Relaxed structures: Pb3Cd2Se5

A uniaxial stress strained Pb3Cd2Se5 along [11-20]. Positive strain is tensile. Indices refer to the conventional cell of the ordered crystal (R-3m). The atoms and the rest of the lattice relaxed, so that the only stress is the imposed one.

Pb3Cd2Se5 (R-3m), unstable to distortion according to a learned potential, relaxed in PBEsol (VASP):
{"group": "R-3m", "cell": {"a": 4.179, "c": 51.238}, "sites": [["Cd", "6c", 0, 0, 0.303], ["Pb", "3b", 0, 0, 0.5], ["Pb", "6c", 0, 0, 0.0955], ["Se", "3a", 0, 0, 0], ["Se", "6c", 0, 0, 0.2023], ["Se", "6c", 0, 0, 0.393]]}

Pb3Cd2Se5 (R-3m), -1% uniaxial strain along [11-20], relaxed in HSE06 (VASP):
{"group": "C2/m", "cell": {"a": 7.331, "b": 4.177, "c": 17.491, "beta": 97.91}, "sites": [["Cd", "4i", 0.1961, 0.5, 0.0913], ["Pb", "2d", 0, 0.5, 0.5], ["Pb", "4i", 0.0946, 0, 0.287], ["Se", "2a", 0, 0, 0], ["Se", "4i", 0.1094, 0.5, 0.82], ["Se", "4i", 0.203, 0, 0.6063]]}

Pb3Cd2Se5 (R-3m), -1% uniaxial strain along [11-20], relaxed in PBEsol (VASP):
{"group": "C2/m", "cell": {"a": 7.259, "b": 4.137, "c": 17.308, "beta": 97.84}, "sites": [["Cd", "4i", 0.1961, 0.5, 0.0909], ["Pb", "2d", 0, 0.5, 0.5], ["Pb", "4i", 0.0944, 0, 0.2865], ["Se", "2a", 0, 0, 0], ["Se", "4i", 0.1089, 0.5, 0.8211], ["Se", "4i", 0.2029, 0, 0.6068]]}

Pb3Cd2Se5 (R-3m), -1% uniaxial strain along [11-20], relaxed in r2SCAN (VASP):
{"group": "C2/m", "cell": {"a": 7.335, "b": 4.18, "c": 17.537, "beta": 97.87}, "sites": [["Cd", "4i", 0.196, 0.5, 0.091], ["Pb", "2d", 0, 0.5, 0.5], ["Pb", "4i", 0.0945, 0, 0.2868], ["Se", "2a", 0, 0, 0], ["Se", "4i", 0.1094, 0.5, 0.8206], ["Se", "4i", 0.2031, 0, 0.6066]]}

Pb3Cd2Se5 (R-3m), +1% uniaxial strain along [11-20], relaxed in HSE06 (VASP):
{"group": "C2/m", "cell": {"a": 7.285, "b": 4.261, "c": 17.384, "beta": 98.13}, "sites": [["Cd", "4i", 0.1981, 0.5, 0.0914], ["Pb", "2d", 0, 0.5, 0.5], ["Pb", "4i", 0.0969, 0, 0.287], ["Se", "2a", 0, 0, 0], ["Se", "4i", 0.1039, 0.5, 0.82], ["Se", "4i", 0.2012, 0, 0.6064]]}

Pb3Cd2Se5 (R-3m), +1% uniaxial strain along [11-20], relaxed in PBEsol (VASP):
{"group": "C2/m", "cell": {"a": 7.218, "b": 4.221, "c": 17.191, "beta": 98.23}, "sites": [["Cd", "4i", 0.1979, 0.5, 0.091], ["Pb", "2d", 0, 0.5, 0.5], ["Pb", "4i", 0.0966, 0, 0.2865], ["Se", "2a", 0, 0, 0], ["Se", "4i", 0.105, 0.5, 0.8211], ["Se", "4i", 0.2016, 0, 0.6068]]}

Pb3Cd2Se5 (R-3m), +1% uniaxial strain along [11-20], relaxed in r2SCAN (VASP):
{"group": "C2/m", "cell": {"a": 7.29, "b": 4.264, "c": 17.429, "beta": 98.14}, "sites": [["Cd", "4i", 0.198, 0.5, 0.091], ["Pb", "2d", 0, 0.5, 0.5], ["Pb", "4i", 0.0968, 0, 0.2868], ["Se", "2a", 0, 0, 0], ["Se", "4i", 0.1042, 0.5, 0.8206], ["Se", "4i", 0.2013, 0, 0.6066]]}

Pb3Cd2Se5 (R-3m), +2% uniaxial strain along [11-20], relaxed in HSE06 (VASP):
{"group": "C2/m", "cell": {"a": 7.263, "b": 4.304, "c": 17.332, "beta": 98.22}, "sites": [["Cd", "4i", 0.1992, 0.5, 0.0914], ["Pb", "2d", 0, 0.5, 0.5], ["Pb", "4i", 0.098, 0, 0.287], ["Se", "2a", 0, 0, 0], ["Se", "4i", 0.101, 0.5, 0.82], ["Se", "4i", 0.2002, 0, 0.6063]]}

Pb3Cd2Se5 (R-3m), +2% uniaxial strain along [11-20], relaxed in PBEsol (VASP):
{"group": "C2/m", "cell": {"a": 7.197, "b": 4.263, "c": 17.134, "beta": 98.41}, "sites": [["Cd", "4i", 0.1988, 0.5, 0.091], ["Pb", "2d", 0, 0.5, 0.5], ["Pb", "4i", 0.0977, 0, 0.2865], ["Se", "2a", 0, 0, 0], ["Se", "4i", 0.103, 0.5, 0.8211], ["Se", "4i", 0.2008, 0, 0.6068]]}

Pb3Cd2Se5 (R-3m), +2% uniaxial strain along [11-20], relaxed in r2SCAN (VASP):
{"group": "C2/m", "cell": {"a": 7.268, "b": 4.307, "c": 17.376, "beta": 98.25}, "sites": [["Cd", "4i", 0.1991, 0.5, 0.0911], ["Pb", "2d", 0, 0.5, 0.5], ["Pb", "4i", 0.098, 0, 0.2868], ["Se", "2a", 0, 0, 0], ["Se", "4i", 0.1015, 0.5, 0.8205], ["Se", "4i", 0.2003, 0, 0.6066]]}

Pb3Cd2Se5 (R-3m), +2% uniaxial strain along [11-20], other dimensions held, relaxed in HSE06 (VASP):
{"group": "C2/m", "cell": {"a": 7.308, "b": 4.304, "c": 17.437, "beta": 98.03}, "sites": [["Cd", "4i", 0.1988, 0.5, 0.0914], ["Pb", "2d", 0, 0.5, 0.5], ["Pb", "4i", 0.0975, 0, 0.2871], ["Se", "2a", 0, 0, 0], ["Se", "4i", 0.1014, 0.5, 0.82], ["Se", "4i", 0.2003, 0, 0.6063]]}

Pb3Cd2Se5 (R-3m), +2% uniaxial strain along [11-20], other dimensions held, relaxed in PBEsol (VASP):
{"group": "C2/m", "cell": {"a": 7.238, "b": 4.263, "c": 17.249, "beta": 98.04}, "sites": [["Cd", "4i", 0.1986, 0.5, 0.0911], ["Pb", "2d", 0, 0.5, 0.5], ["Pb", "4i", 0.0974, 0, 0.2865], ["Se", "2a", 0, 0, 0], ["Se", "4i", 0.1027, 0.5, 0.821], ["Se", "4i", 0.2008, 0, 0.6068]]}

Pb3Cd2Se5 (R-3m), +2% uniaxial strain along [11-20], other dimensions held, relaxed in r2SCAN (VASP):
{"group": "C2/m", "cell": {"a": 7.313, "b": 4.307, "c": 17.484, "beta": 98.01}, "sites": [["Cd", "4i", 0.1987, 0.5, 0.0911], ["Pb", "2d", 0, 0.5, 0.5], ["Pb", "4i", 0.0974, 0, 0.2868], ["Se", "2a", 0, 0, 0], ["Se", "4i", 0.1019, 0.5, 0.8205], ["Se", "4i", 0.2005, 0, 0.6066]]}
